Mn4CdO8 (C2/m)

This crystal was built from Mn4ZnO8 (R-3m) by replacing Zn by Cd.

Method
The geometry is from PBE (VASP, 520 eV cutoff) under symmetry constraints. Values from the machine-learned potential MACE-MPA-0 follow a separate relaxation.

Computing times, on virtual CPUs of a shared server
Method | k-points | One run
PBE (VASP) | 7×7×7 | 3.1 min on 16 CPUs
MACE-MPA-0 | n/a | under 1 s on 1 CPU
One run is the wall time to compute the 13-atom cell from scratch, at fixed geometry with those k-points, plus any analysis of its bands, orbitals and charges, which differs between methods.

The density of states is a broadened average over interpolated bands, and can be 20% or more from the value at the Fermi level itself. The orbitals' densities at the program's own Fermi level add up to more than the PBE density of states. Two such values in three are over 10% too low, and some by half. PBE often misses the gap of magnetic compounds like this one. The formation energy's elemental references include antiferromagnetic fcc Mn. Bulk Mn4CdO8 was computed with one antiparallel order, which can lower its symmetry. At its relaxed geometry under PBE, the parallel order ends about 55 meV per magnetic atom higher, and no other order was tried.

Structure
The crystal is monoclinic (C2/m). Its primitive cell in POSCAR format:
Mn4CdO8
1.0
2.8742 -1.6813 -5.5615
-2.9224 -1.6827 -5.5685
0.0344 3.372 -5.5685
O Mn Cd
8 4 1
Direct
0.2404 0.2328 0.7124
0.2824 0.7683 0.7683
0.7596 0.7672 0.2876
0.7596 0.2876 0.7672
0.725 0.7238 0.7238
0.275 0.2762 0.2762
0.2404 0.7124 0.2328
0.7176 0.2317 0.2317
0.5 0.5 0
0.5 0 0.5
0 0.5 0.5
0 0 0
0.5 0.5 0.5

Properties
Property | Method and value
Formation energy (eV/atom) | PBE gives −1.590
Spin moment per atom (μB) | PBE gives 0.14
Volume per atom (Å³) | PBE gives 12.54, MACE-MPA-0 gives 13.24
Bulk modulus (GPa) | MACE-MPA-0 gives 94
Density of states within 0.4 eV of E_F (states/eV per atom) | PBE gives 0.38

It has no band gap in PBE, and the states at the Fermi level are mainly Mn d.

Stability
At 0 K, MACE-MPA-0 finds no imaginary vibration at the zone centre.